Relaxed structures: In7As5Sb2

In In7As5Sb2, every In atom was replaced by Al or Ga. Each began in the structure of In7As5Sb2, and the atoms and the lattice relaxed within its symmetry.

In7As5Sb2 (R3m), relaxed in PBEsol (VASP):
{"group": "R3m", "cell": {"a": 4.396, "c": 75.397}, "sites": [["As", "3a", 0, 0, 0.0017], ["As", "3a", 0, 0, 0.1398], ["As", "3a", 0, 0, 0.289], ["As", "3a", 0, 0, 0.4271], ["As", "3a", 0, 0, 0.7144], ["In", "3a", 0, 0, 0.1047], ["In", "3a", 0, 0, 0.2541], ["In", "3a", 0, 0, 0.392], ["In", "3a", 0, 0, 0.5359], ["In", "3a", 0, 0, 0.6793], ["In", "3a", 0, 0, 0.8174], ["In", "3a", 0, 0, 0.9666], ["Sb", "3a", 0, 0, 0.5731], ["Sb", "3a", 0, 0, 0.8549]]}

Al7As5Sb2 (R3m), relaxed in PBEsol (VASP):
{"group": "R3m", "cell": {"a": 4.115, "c": 70.683}, "sites": [["Al", "3a", 0, 0, 0.1045], ["Al", "3a", 0, 0, 0.2546], ["Al", "3a", 0, 0, 0.392], ["Al", "3a", 0, 0, 0.5358], ["Al", "3a", 0, 0, 0.6795], ["Al", "3a", 0, 0, 0.8169], ["Al", "3a", 0, 0, 0.967], ["As", "3a", 0, 0, 0.0019], ["As", "3a", 0, 0, 0.1393], ["As", "3a", 0, 0, 0.2894], ["As", "3a", 0, 0, 0.4268], ["As", "3a", 0, 0, 0.7144], ["Sb", "3a", 0, 0, 0.5733], ["Sb", "3a", 0, 0, 0.8545]]}

Ga7As5Sb2 (R3m), relaxed in r2SCAN (VASP):
{"group": "R3m", "cell": {"a": 4.105, "c": 70.41}, "sites": [["As", "3a", 0, 0, 0.0016], ["As", "3a", 0, 0, 0.1397], ["As", "3a", 0, 0, 0.2888], ["As", "3a", 0, 0, 0.427], ["As", "3a", 0, 0, 0.7143], ["Ga", "3a", 0, 0, 0.1047], ["Ga", "3a", 0, 0, 0.2541], ["Ga", "3a", 0, 0, 0.3921], ["Ga", "3a", 0, 0, 0.5359], ["Ga", "3a", 0, 0, 0.6794], ["Ga", "3a", 0, 0, 0.8174], ["Ga", "3a", 0, 0, 0.9666], ["Sb", "3a", 0, 0, 0.5733], ["Sb", "3a", 0, 0, 0.8551]]}

Ga7As5Sb2 (R3m), relaxed in PBEsol (VASP):
{"group": "R3m", "cell": {"a": 4.1, "c": 70.241}, "sites": [["As", "3a", 0, 0, 0.0017], ["As", "3a", 0, 0, 0.1396], ["As", "3a", 0, 0, 0.289], ["As", "3a", 0, 0, 0.427], ["As", "3a", 0, 0, 0.7144], ["Ga", "3a", 0, 0, 0.1045], ["Ga", "3a", 0, 0, 0.2543], ["Ga", "3a", 0, 0, 0.392], ["Ga", "3a", 0, 0, 0.5359], ["Ga", "3a", 0, 0, 0.6794], ["Ga", "3a", 0, 0, 0.8172], ["Ga", "3a", 0, 0, 0.9668], ["Sb", "3a", 0, 0, 0.5732], ["Sb", "3a", 0, 0, 0.8549]]}

Ga7As5Sb2 (R3m), held on the lattice of In7As5Sb2, relaxed in r2SCAN (VASP):
{"group": "R3m", "cell": {"a": 4.413, "c": 75.707}, "sites": [["As", "3a", 0, 0, 0.2859], ["As", "3a", 0, 0, 0.5734], ["As", "3a", 0, 0, 0.7112], ["As", "3a", 0, 0, 0.8607], ["As", "3a", 0, 0, 0.9985], ["Ga", "3a", 0, 0, 0.0331], ["Ga", "3a", 0, 0, 0.1829], ["Ga", "3a", 0, 0, 0.3205], ["Ga", "3a", 0, 0, 0.4641], ["Ga", "3a", 0, 0, 0.608], ["Ga", "3a", 0, 0, 0.7456], ["Ga", "3a", 0, 0, 0.8956], ["Sb", "3a", 0, 0, 0.1443], ["Sb", "3a", 0, 0, 0.4261]]}

Ga7As5Sb2 (R3m), held on the lattice of In7As5Sb2, relaxed in PBEsol (VASP):
{"group": "R3m", "cell": {"a": 4.395, "c": 75.394}, "sites": [["As", "3a", 0, 0, 0.0015], ["As", "3a", 0, 0, 0.1394], ["As", "3a", 0, 0, 0.2888], ["As", "3a", 0, 0, 0.4267], ["As", "3a", 0, 0, 0.7141], ["Ga", "3a", 0, 0, 0.1044], ["Ga", "3a", 0, 0, 0.2544], ["Ga", "3a", 0, 0, 0.3919], ["Ga", "3a", 0, 0, 0.5359], ["Ga", "3a", 0, 0, 0.6794], ["Ga", "3a", 0, 0, 0.8171], ["Ga", "3a", 0, 0, 0.9669], ["Sb", "3a", 0, 0, 0.5737], ["Sb", "3a", 0, 0, 0.8556]]}
